Crystal record: LiSc2OsO6 (P21/c)

This crystal was built from LiLa2OsO6 (P21/c) by replacing La by Sc.

Method
We optimised the atoms and lattice with plane-wave PBEsol in VASP, keeping the symmetry. We then ran the hybrid HSE06 (VASP) on the result. For comparison we relaxed it with the machine-learned potential SevenNet-0.

Computing times, on virtual CPUs of a shared AMD EPYC server
Method | k-points | One run
PBEsol (VASP) | 4×4×3 | 4.5 min on 8 CPUs
HSE06 (VASP) | 3×2×2 | 21 min on 16 CPUs
SevenNet-0 | n/a | under 1 s on 1 CPU
One run is the wall time to compute the 20-atom cell from scratch, at fixed geometry with those k-points, plus any analysis of its bands, orbitals and charges, which differs between methods.

Spin-orbit coupling is left out of the properties listed below, though the crystal holds Os. The spins were started parallel, and another order may lie lower.

Structure
Monoclinic, P21/c (No. 14), with a = 5.016 Å, b = 5.318 Å, c = 9.086 Å, β = 120.8°
Li 2a (0, 0, 0)
O 4e (0.875, 0.306, 0.067), 4e (0.224, 0.295, 0.407), 4e (0.569, 0.420, 0.229)
Sc 4e (0.200, 0.572, 0.240)
Os 2d (1/2, 0, 1/2)

Li has 6 O at 1.95 to 2.34 Å; Sc has 6 O at 2.07 to 2.33 Å; Os has 6 O at 1.95 to 1.97 Å.

Stability
At 0 K, SevenNet-0 finds it unstable, with imaginary vibration in a supercell of 80 atoms (down to 40i cm⁻¹).

Properties
Property | PBEsol | HSE06 | SevenNet-0
Band gap (eV) | 0.00 | 1.90 | n/a
Formation energy (eV/atom) | −2.455 | n/a | −2.424
Spin moment per atom (μB) | 0.30 | 0.30 | n/a
Volume per atom (Å³) | 10.41 | n/a | 11.03
Bulk modulus (GPa) | n/a | n/a | 86

It has no band gap in PBEsol.